Relaxed structures: TiPt3

In TiPt3, a fraction x of the Ti atoms was replaced by Zr. Every composition used one cell of 12 atoms with 3 of these sites, and the atoms and the lattice relaxed.

ZrTi2Pt9 (P-3m1), relaxed in PBEsol (VASP):
{"group": "P-3m1", "cell": {"a": 5.564, "c": 6.808}, "sites": [["Pt", "3e", 0, 0.5, 0], ["Pt", "6i", 0.1683, 0.3367, 0.3373], ["Ti", "2d", "1/3", "2/3", 0.6695], ["Zr", "1a", 0, 0, 0]]}

Zr2TiPt9 (P-3m1), relaxed in PBEsol (VASP):
{"group": "P-3m1", "cell": {"a": 5.61, "c": 6.864}, "sites": [["Pt", "3e", 0, 0.5, 0], ["Pt", "6i", 0.165, 0.33, 0.329], ["Ti", "1a", 0, 0, 0], ["Zr", "2d", "1/3", "2/3", 0.6636]]}

ZrPt3 (Pm-3m), relaxed in r2SCAN (VASP):
{"group": "Pm-3m", "cell": {"a": 4.024}, "sites": [["Pt", "3c", 0, 0.5, 0.5], ["Zr", "1a", 0, 0, 0]]}
